Relaxed structures: MnNi2Sb

One point defect at a time was put into MnNi2Sb: Ni vacancy; Mn-on-Ni antisite; Sb vacancy. The perfect cell has 32 atoms. Its lattice was held, and the atoms relaxed.

A neutral Ni vacancy in MnNi2Sb (Fm-3m), 32-atom cell, spin-polarized, relaxed in PBEsol (VASP):
{"group": "F-43m", "cell": {"a": 11.941}, "sites": [["Mn", "16e", 0.1225, 0.1225, 0.1225], ["Mn", "16e", 0.1256, 0.1256, 0.6256], ["Ni", "4b", 0, 0, 0.5], ["Ni", "4c", 0.25, 0.25, 0.25], ["Ni", "4d", 0.25, 0.25, 0.75], ["Ni", "24f", 0, 0, 0.2504], ["Ni", "24g", 0.0015, 0.25, 0.25], ["Sb", "16e", 0.1227, 0.1227, 0.8773], ["Sb", "16e", 0.1251, 0.1251, 0.3749]]}

A neutral Mn-on-Ni antisite in MnNi2Sb (Fm-3m), 32-atom cell, spin-polarized, relaxed in PBEsol (VASP):
{"group": "F-43m", "cell": {"a": 11.941}, "sites": [["Mn", "4a", 0, 0, 0], ["Mn", "16e", 0.1249, 0.1249, 0.6249], ["Mn", "16e", 0.1255, 0.1255, 0.1255], ["Ni", "4b", 0, 0, 0.5], ["Ni", "4c", 0.25, 0.25, 0.25], ["Ni", "4d", 0.25, 0.25, 0.75], ["Ni", "24f", 0, 0, 0.248], ["Ni", "24g", 0.0008, 0.25, 0.75], ["Sb", "16e", 0.1247, 0.1247, 0.8753], ["Sb", "16e", 0.125, 0.125, 0.375]]}

A neutral Sb vacancy in MnNi2Sb (Fm-3m), 32-atom cell, spin-polarized, relaxed in PBEsol (VASP):
{"group": "Fm-3m", "cell": {"a": 11.941}, "sites": [["Mn", "8c", 0.25, 0.25, 0.25], ["Mn", "24e", 0, 0, 0.2529], ["Ni", "32f", 0.1151, 0.1151, 0.3849], ["Ni", "32f", 0.1243, 0.1243, 0.1243], ["Sb", "4a", 0, 0, 0], ["Sb", "24d", 0, 0.25, 0.25]]}
